Relaxed structures: Au

Films of Au with (110) faces were cut to different thicknesses. Each has the bulk's composition, and bare surfaces. The in-plane lattice was held at the bulk's, and all atoms relaxed.

The (110) surface of Au (Fm-3m), 4.3 Å film, relaxed in PBEsol (GPAW):
3
Lattice="2.9023 0 0 0 4.1044 0 0 0 15.8854" pbc="T T F"
Au 1.451 2.052 6.545
Au 0 0 7.943
Au 1.451 2.052 9.34

The (110) surface of Au (Fm-3m), 8.7 Å film, relaxed in PBEsol (GPAW):
6
Lattice="2.9023 0 0 0 4.1044 0 0 0 20.2136" pbc="T T F"
Au 1.451 2.052 6.585
Au 0 0 7.848
Au 1.451 2.052 9.426
Au 0 0 10.787
Au 1.451 2.052 12.365
Au 0 0 13.628

The (110) surface of Au (Fm-3m), 13.0 Å film, relaxed in PBEsol (GPAW):
9
Lattice="2.9023 0 0 0 4.1044 0 0 0 24.5418" pbc="T T F"
Au 1.451 2.052 6.575
Au 0 0 7.852
Au 1.451 2.052 9.396
Au 0 0 10.813
Au 1.451 2.052 12.271
Au 0 0 13.729
Au 1.451 2.052 15.146
Au 0 0 16.69
Au 1.451 2.052 17.966

The (110) surface of Au (Fm-3m), 17.3 Å film, relaxed in PBEsol (GPAW):
12
Lattice="2.9023 0 0 0 4.1044 0 0 0 28.8699" pbc="T T F"
Au 1.451 2.052 6.546
Au 0 0 7.818
Au 1.451 2.052 9.378
Au 0 0 10.786
Au 1.451 2.052 12.265
Au 0 0 13.705
Au 1.451 2.052 15.165
Au 0 0 16.605
Au 1.451 2.052 18.084
Au 0 0 19.492
Au 1.451 2.052 21.052
Au 0 0 22.324
